Relaxed structures: IrRhCoAl3

One point defect at a time was put into IrRhCoAl3: Co vacancy (site 1 of 2); Ir vacancy (next to 8 Al, 2 Co and 4 Ir). The perfect cell has 48 atoms. Its lattice was held, and the atoms relaxed.

IrRhCoAl3 (Pmm2), spin-polarized, relaxed in PBEsol:
{"group": "Pmm2", "cell": {"a": 2.946, "b": 4.149, "c": 12.426}, "sites": [["Al", "1a", 0, 0, 0.0013], ["Al", "1a", 0, 0, 0.3351], ["Al", "1a", 0, 0, 0.6635], ["Al", "1b", 0, 0.5, 0.1754], ["Al", "1b", 0, 0.5, 0.4998], ["Al", "1b", 0, 0.5, 0.8247], ["Co", "1d", 0.5, 0.5, 0.336], ["Co", "1d", 0.5, 0.5, 0.6639], ["Ir", "1c", 0.5, 0, 0.83], ["Ir", "1d", 0.5, 0.5, 0.0006], ["Rh", "1c", 0.5, 0, 0.1702], ["Rh", "1c", 0.5, 0, 0.4995]]}

A neutral Co vacancy (site 1 of 2) in IrRhCoAl3 (Pmm2), 48-atom cell, spin-polarized, relaxed in PBEsol:
{"group": "Fmm2", "cell": {"a": 8.298, "b": 11.786, "c": 24.852}, "sites": [["Al", "8c", 0, 0.1215, 0.9659], ["Al", "8c", 0, 0.1224, 0.122], ["Al", "8c", 0, 0.1248, 0.6251], ["Al", "8c", 0, 0.1249, 0.4624], ["Al", "8c", 0, 0.125, 0.7877], ["Al", "8c", 0, 0.125, 0.2873], ["Al", "16e", 0.2459, 0.1221, 0.0432], ["Al", "16e", 0.2495, 0.1255, 0.7073], ["Al", "16e", 0.2498, 0.1252, 0.3746], ["Co", "4a", 0, 0, 0.2063], ["Co", "4a", 0, 0, 0.5429], ["Co", "4a", 0, 0, 0.7087], ["Co", "8c", 0, 0.2444, 0.5431], ["Co", "8c", 0, 0.2491, 0.2069], ["Ir", "4a", 0, 0, 0.3732], ["Ir", "4a", 0, 0, 0.8748], ["Ir", "8b", 0.25, 0.25, 0.4603], ["Ir", "8c", 0, 0.2493, 0.8749], ["Ir", "8d", 0.2482, 0, 0.4589], ["Rh", "8b", 0.25, 0.25, 0.1249], ["Rh", "8b", 0.25, 0.25, 0.2899], ["Rh", "8d", 0.2467, 0, 0.6267], ["Rh", "8d", 0.2499, 0, 0.7896]]}

A neutral Ir vacancy (next to 8 Al, 2 Co and 4 Ir) in IrRhCoAl3 (Pmm2), 48-atom cell, spin-polarized, relaxed in PBEsol (doubtful: the result may have an error that comes from the set-up or the analysis):
{"group": "Fmm2", "cell": {"a": 8.298, "b": 11.786, "c": 24.852}, "sites": [["Al", "8c", 0, 0.1184, 0.2889], ["Al", "8c", 0, 0.1196, 0.1298], ["Al", "8c", 0, 0.1246, 0.7931], ["Al", "8c", 0, 0.1254, 0.4571], ["Al", "8c", 0, 0.1254, 0.6247], ["Al", "8c", 0, 0.1254, 0.9575], ["Al", "16e", 0.2394, 0.1194, 0.2123], ["Al", "16e", 0.2495, 0.1253, 0.8746], ["Al", "16e", 0.2499, 0.1252, 0.5378], ["Co", "8b", 0.25, 0.25, 0.2924], ["Co", "8b", 0.25, 0.25, 0.457], ["Co", "8d", 0.2453, 0, 0.7945], ["Co", "8d", 0.2499, 0, 0.9569], ["Ir", "4a", 0, 0, 0.71], ["Ir", "8b", 0.25, 0.25, 0.1249], ["Ir", "8c", 0, 0.247, 0.7104], ["Ir", "8d", 0.2485, 0, 0.624], ["Rh", "4a", 0, 0, 0.0403], ["Rh", "4a", 0, 0, 0.3742], ["Rh", "4a", 0, 0, 0.5384], ["Rh", "4a", 0, 0, 0.8764], ["Rh", "8c", 0, 0.2485, 0.3744], ["Rh", "8c", 0, 0.249, 0.0404]]}
